Computed properties of Al2B2N3As (P3m1)

Al2B2N3As was derived from Ga2B2N3P (P3m1; itself made from BN by substitution) by replacing Ga by Al, then replacing P by As.

PBEsol: plane-wave DFT (VASP), gave the structure
PET-OMat-S: machine-learned potential, relaxed for itself

Computing times, on virtual CPUs of a shared server
Method | k-points | One run
PBEsol (VASP) | 15×15×4 | 1.9 min on 1 CPU
PET-OMat-S | n/a | under 1 s on 1 CPU
One run is the wall time to compute the 8-atom cell from scratch, at fixed geometry with those k-points, plus any analysis of its bands, orbitals and charges, which differs between methods.

A machine-learned potential finds that this structure, once disturbed, distorts and gains at least 142 meV per atom.

The crystal is trigonal (P3m1). Its primitive cell in extended XYZ format, in Å:
8
Lattice="3.0788 0 0 -1.5394 2.6663 0 0 0 10.0109" pbc="T T T"
B 1.539 0.889 4.599
B 1.539 0.889 0.016
N 1.539 0.889 3.033
N 0 1.778 0.519
N 1.539 0.889 8.517
As 0 1.778 5.48
Al 0 1.778 2.431
Al 0 1.778 7.94

At 0 K, PET-OMat-S finds it unstable against strain.

Property | Method and value
Formation energy (eV/atom) | PBEsol gives −0.720, PET-OMat-S gives −0.649
Volume per atom (Å³) | PBEsol gives 10.27, PET-OMat-S gives 10.45

It has no band gap in PBEsol.